Tetragonal Ti2FeRh5B2 from first principles

The starting structure is Materials Project mp-1189775.

VASP relaxed the atoms and the lattice in PBE, with PBE PAW potentials (B, Ti_pv, Fe_pv, Rh_pv), a 520 eV cutoff, Gaussian smearing of 0.1 eV and 3×3×9 k-points along the computed cell's own vectors. The spins are collinear and spin–orbit coupling is left out, so no moment has an orbital part. An atom's moment is the part within a sphere round it, so the atoms' moments needn't add up to the cell's. In a test, such moments on V to Ni lay typically 0.2 to 0.4 μB from measured ordered moments. In a test, a search of spin orders like the one below ended with antiparallel spins for three in four known antiferromagnets, and with parallel ones for seven in eight ferromagnets.

Computing times, on virtual CPUs of a shared server
Method | k-points | Work | Runs | Total CPU time
PBE (VASP) | 3×3×9 | 1 cell of 20 atoms, relaxed | 3 | 73 min
A total includes any relaxation, mostly from another method's geometry, and further runs for band edges, spin states, other properties or references, whose cells and meshes can differ.

The PBE formation energy is against the pure elements, each relaxed by the same method, and has no fitted corrections. In a test on known compounds, such values lay typically 0.05 eV per atom from measured enthalpies, and over 0.18 in one case of ten. It doesn't show whether the crystal is stable against other compounds.

The crystal is tetragonal (P4/mbm). Its 20-atom cell in extended XYZ format, in Å:
20
Lattice="9.0561 0 0 0 9.0561 0 0 0 3.1008" pbc="T T T"
B 1.138 5.666 0
B 7.918 3.39 0
B 5.666 7.918 0
B 3.39 1.138 0
Ti 6.116 1.588 0
Ti 2.94 7.468 0
Ti 1.588 2.94 0
Ti 7.468 6.116 0
Fe 4.528 4.528 0
Fe 0 0 0
Rh 5.186 6.467 1.55
Rh 3.87 2.589 1.55
Rh 0.658 7.118 1.55
Rh 8.398 1.939 1.55
Rh 2.589 5.186 1.55
Rh 6.467 3.87 1.55
Rh 1.939 0.658 1.55
Rh 7.118 8.398 1.55
Rh 4.528 0 1.55
Rh 0 4.528 1.55

Spin moments in μB, in the same order of atoms:
PBE: 0.01 0.01 0.01 0.01 −0.11 −0.11 −0.11 −0.11 3.10 3.10 0.20 0.20 0.20 0.20 0.20 0.20 0.20 0.20 0.08 0.08

Property | Method and value
Net spin moment of the 20-atom cell | PBE gives 7.53 μB
Formation energy | PBE gives −0.573 eV/atom
Volume | PBE gives 12.72 Å³ per atom

In PBE the state given has parallel spins, and no gap or one of under 0.1 eV. Its spins started with sizes of 3 μB on Fe. The crystal was first relaxed from a start with parallel spins, and one other pattern of signs was then tried at that geometry. The first state is the one given. The other had antiparallel spins that cancel, and lay 14 meV per atom of Fe above it. An order that wasn't tried may lie lower. The relaxation kept the symmetry of the atoms and their starting spins. Any distortions of under 0.02 Å were then averaged out.